Relaxed structures: Y2Hf2O7

In Y2Hf2O7, a fraction x of the Hf atoms was replaced by Zr. Every composition used one cell of 22 atoms with 4 of these sites, and the atoms and the lattice relaxed.

Y2Zr2O7 (Fd-3m), relaxed in PBE (VASP):
{"group": "Fd-3m", "origin": 2, "cell": {"a": 10.549}, "sites": [["O", "8a", 0.125, 0.125, 0.125], ["O", "48f", 0.09, 0.375, 0.875], ["Y", "16c", 0, 0, 0], ["Zr", "16d", 0, 0, 0.5]]}
